Relaxed structures: SbScSe2Te

In SbScSe2Te, a fraction x of the Se atoms was replaced by S. Every composition used one cell of 10 atoms with 4 of these sites, and the atoms and the lattice relaxed.

SbScSe2Te (Cm), relaxed in r2SCAN+D3(BJ)-ATM:
{"group": "Cm", "cell": {"a": 19.769, "b": 3.971, "c": 7.199, "beta": 95.55}, "sites": [["Sb", "2a", 0.0905, 0.5, 0.1952], ["Sb", "2a", 0.3911, 0.5, 0.2996], ["Sc", "2a", 0.0789, 0, 0.7032], ["Sc", "2a", 0.4147, 0, 0.7919], ["Se", "2a", 0.001, 0.5, 0.5318], ["Se", "2a", 0.1543, 0.5, 0.8856], ["Se", "2a", 0.1573, 0, 0.3924], ["Se", "2a", 0.49, 0.5, 0.9653], ["Te", "2a", 0.315, 0, 0.0871], ["Te", "2a", 0.3198, 0.5, 0.6187]]}

Sb2Sc2Se3STe2 (Cm), relaxed in rVV10:
{"group": "Cm", "cell": {"a": 19.463, "b": 4.002, "c": 7.294, "beta": 95.58}, "sites": [["S", "2a", 0.4888, 0.5, 0.9499], ["Sb", "2a", 0.091, 0.5, 0.1964], ["Sb", "2a", 0.3904, 0.5, 0.2982], ["Sc", "2a", 0.0779, 0, 0.7108], ["Sc", "2a", 0.4164, 0, 0.7998], ["Se", "2a", 0.0008, 0.5, 0.5319], ["Se", "2a", 0.1577, 0.5, 0.8848], ["Se", "2a", 0.1605, 0, 0.3957], ["Te", "2a", 0.3115, 0, 0.083], ["Te", "2a", 0.3178, 0.5, 0.6205]]}

Sb2Sc2Se3STe2 (Cm), relaxed in HSE06+D3(BJ):
{"group": "Cm", "cell": {"a": 18.771, "b": 3.878, "c": 7.098, "beta": 95.45}, "sites": [["S", "2a", 0.0104, 0, 0.046], ["Sb", "2a", 0.1083, 0, 0.7012], ["Sb", "2a", 0.4108, 0, 0.8059], ["Sc", "2a", 0.085, 0.5, 0.1993], ["Sc", "2a", 0.4203, 0.5, 0.2915], ["Se", "2a", 0.3394, 0.5, 0.6094], ["Se", "2a", 0.34, 0, 0.1105], ["Se", "2a", 0.4993, 0, 0.4694], ["Te", "2a", 0.1843, 0, 0.3831], ["Te", "2a", 0.1895, 0.5, 0.9128]]}

SbScSeSTe (Cm), relaxed in rVV10:
{"group": "Cm", "cell": {"a": 19.38, "b": 3.98, "c": 7.223, "beta": 95.24}, "sites": [["S", "2a", 0.0082, 0, 0.0474], ["S", "2a", 0.3478, 0.5, 0.6115], ["Sb", "2a", 0.1096, 0, 0.6996], ["Sb", "2a", 0.4091, 0, 0.8033], ["Sc", "2a", 0.083, 0.5, 0.1961], ["Sc", "2a", 0.4187, 0.5, 0.2979], ["Se", "2a", 0.34, 0, 0.1171], ["Se", "2a", 0.4988, 0, 0.469], ["Te", "2a", 0.1822, 0, 0.3742], ["Te", "2a", 0.1898, 0.5, 0.9128]]}

SbScSeSTe (Cm), relaxed in r2SCAN+D3(BJ)-ATM:
{"group": "Cm", "cell": {"a": 19.477, "b": 3.92, "c": 7.143, "beta": 95.0}, "sites": [["S", "2a", 0.0083, 0, 0.0478], ["S", "2a", 0.3517, 0.5, 0.618], ["Sb", "2a", 0.1075, 0, 0.6979], ["Sb", "2a", 0.4118, 0, 0.8058], ["Sc", "2a", 0.0817, 0.5, 0.1967], ["Sc", "2a", 0.4199, 0.5, 0.2979], ["Se", "2a", 0.3432, 0, 0.1127], ["Se", "2a", 0.4983, 0, 0.4679], ["Te", "2a", 0.179, 0, 0.3761], ["Te", "2a", 0.1859, 0.5, 0.9083]]}

SbScSeSTe (Cm), relaxed in HSE06+D3(BJ):
{"group": "Cm", "cell": {"a": 18.684, "b": 3.859, "c": 7.043, "beta": 95.13}, "sites": [["S", "2a", 0.0078, 0, 0.0446], ["S", "2a", 0.3469, 0.5, 0.6166], ["Sb", "2a", 0.1082, 0, 0.6994], ["Sb", "2a", 0.4107, 0, 0.8049], ["Sc", "2a", 0.0847, 0.5, 0.1958], ["Sc", "2a", 0.4172, 0.5, 0.2987], ["Se", "2a", 0.3379, 0, 0.1114], ["Se", "2a", 0.4987, 0, 0.4696], ["Te", "2a", 0.1846, 0, 0.3793], ["Te", "2a", 0.1907, 0.5, 0.9089]]}

Sb2Sc2SeS3Te2 (Cm), relaxed in rVV10:
{"group": "Cm", "cell": {"a": 19.21, "b": 3.955, "c": 7.166, "beta": 95.73}, "sites": [["S", "2a", 0.0074, 0, 0.0448], ["S", "2a", 0.3442, 0.5, 0.609], ["S", "2a", 0.3466, 0, 0.1144], ["Sb", "2a", 0.1109, 0, 0.7025], ["Sb", "2a", 0.408, 0, 0.802], ["Sc", "2a", 0.0828, 0.5, 0.199], ["Sc", "2a", 0.4145, 0.5, 0.29], ["Se", "2a", 0.4972, 0, 0.4708], ["Te", "2a", 0.1838, 0, 0.3764], ["Te", "2a", 0.192, 0.5, 0.9203]]}

Sb2Sc2SeS3Te2 (Cm), relaxed in HSE06+D3(BJ):
{"group": "Cm", "cell": {"a": 18.551, "b": 3.838, "c": 6.991, "beta": 95.57}, "sites": [["S", "2a", 0.156, 0.5, 0.8915], ["S", "2a", 0.1562, 0, 0.3852], ["S", "2a", 0.493, 0.5, 0.9578], ["Sb", "2a", 0.0906, 0.5, 0.1949], ["Sb", "2a", 0.3904, 0.5, 0.2985], ["Sc", "2a", 0.0865, 0, 0.7079], ["Sc", "2a", 0.4157, 0, 0.8018], ["Se", "2a", 0.003, 0.5, 0.5294], ["Te", "2a", 0.3074, 0, 0.0842], ["Te", "2a", 0.314, 0.5, 0.6197]]}

SbScS2Te (Cm), relaxed in rVV10:
{"group": "Cm", "cell": {"a": 18.988, "b": 3.924, "c": 7.158, "beta": 95.3}, "sites": [["S", "2a", 0.0091, 0, 0.0469], ["S", "2a", 0.3455, 0.5, 0.6115], ["S", "2a", 0.3469, 0, 0.1093], ["S", "2a", 0.4938, 0, 0.4551], ["Sb", "2a", 0.1081, 0, 0.7015], ["Sb", "2a", 0.4103, 0, 0.8031], ["Sc", "2a", 0.0814, 0.5, 0.2096], ["Sc", "2a", 0.4174, 0.5, 0.2942], ["Te", "2a", 0.1849, 0, 0.3796], ["Te", "2a", 0.1899, 0.5, 0.9183]]}

SbScS2Te (Cm), relaxed in r2SCAN+D3(BJ)-ATM:
{"group": "Cm", "cell": {"a": 19.085, "b": 3.869, "c": 7.091, "beta": 95.0}, "sites": [["S", "2a", 0.0092, 0, 0.0476], ["S", "2a", 0.3496, 0.5, 0.6185], ["S", "2a", 0.3497, 0, 0.1045], ["S", "2a", 0.4933, 0, 0.4535], ["Sb", "2a", 0.106, 0, 0.7005], ["Sb", "2a", 0.4131, 0, 0.8056], ["Sc", "2a", 0.0803, 0.5, 0.2095], ["Sc", "2a", 0.4186, 0.5, 0.2941], ["Te", "2a", 0.1815, 0, 0.382], ["Te", "2a", 0.186, 0.5, 0.9134]]}

SbScS2Te (Cm), relaxed in HSE06+D3(BJ):
{"group": "Cm", "cell": {"a": 18.264, "b": 3.813, "c": 7.0, "beta": 95.09}, "sites": [["S", "2a", 0.0089, 0, 0.0461], ["S", "2a", 0.3446, 0, 0.1029], ["S", "2a", 0.3452, 0.5, 0.6182], ["S", "2a", 0.4935, 0, 0.4558], ["Sb", "2a", 0.1061, 0, 0.7001], ["Sb", "2a", 0.4126, 0, 0.8046], ["Sc", "2a", 0.0834, 0.5, 0.2091], ["Sc", "2a", 0.4154, 0.5, 0.2949], ["Te", "2a", 0.1875, 0, 0.3845], ["Te", "2a", 0.19, 0.5, 0.9129]]}
